Relaxed structures: Cu2SiSe3

In Cu2SiSe3, every Cu atom was replaced by Ag or Au. Each began in the structure of Cu2SiSe3, and the atoms and the lattice relaxed within its symmetry.

Cu2SiSe3 (Cmc21), relaxed in PBEsol (our DFT code):
{"group": "Cmc2_1", "cell": {"a": 11.474, "b": 6.664, "c": 6.358}, "sites": [["Cu", "8b", 0.1627, 0.1649, 0.501], ["Se", "4a", 0, 0.3363, 0.6505], ["Se", "8b", 0.1659, 0.1712, 0.1292], ["Si", "4a", 0, 0.3291, 0.0295]]}

Cu2SiSe3 (Cmc21), relaxed in vdW-DF3-opt2 (Quantum ESPRESSO):
{"group": "Cmc2_1", "cell": {"a": 11.56, "b": 6.717, "c": 6.42}, "sites": [["Cu", "8b", 0.1627, 0.1641, 0.5004], ["Se", "4a", 0, 0.3367, 0.6517], ["Se", "8b", 0.1656, 0.1719, 0.1291], ["Si", "4a", 0, 0.3296, 0.0298]]}

Ag2SiSe3 (Cmc21), relaxed in vdW-DF3-opt2 (Quantum ESPRESSO):
{"group": "Cmc2_1", "cell": {"a": 12.051, "b": 7.299, "c": 6.719}, "sites": [["Ag", "8b", 0.146, 0.1423, 0.4975], ["Se", "4a", 0, 0.3619, 0.6772], ["Se", "8b", 0.1603, 0.1975, 0.1148], ["Si", "4a", 0, 0.341, 0.0385]]}

Au2SiSe3 (Cmc21), relaxed in PBEsol (our DFT code):
{"group": "Cmc2_1", "cell": {"a": 12.316, "b": 8.221, "c": 6.008}, "sites": [["Au", "8b", 0.1259, 0.003, 0.4195], ["Se", "4a", 0, 0.3735, 0.6933], ["Se", "8b", 0.1586, 0.2295, 0.1649], ["Si", "4a", 0, 0.3619, 0.0782]]}

Au2SiSe3 (Cmc21), relaxed in vdW-DF3-opt2 (Quantum ESPRESSO) (doubtful: it relaxed to a cell whose proportions differ from the given one's by over 8%):
{"group": "Cmc2_1", "cell": {"a": 11.771, "b": 8.227, "c": 6.193}, "sites": [["Au", "8b", 0.1316, 0.0048, 0.4201], ["Se", "4a", 0, 0.3717, 0.6979], ["Se", "8b", 0.1662, 0.229, 0.1628], ["Si", "4a", 0, 0.3635, 0.0766]]}
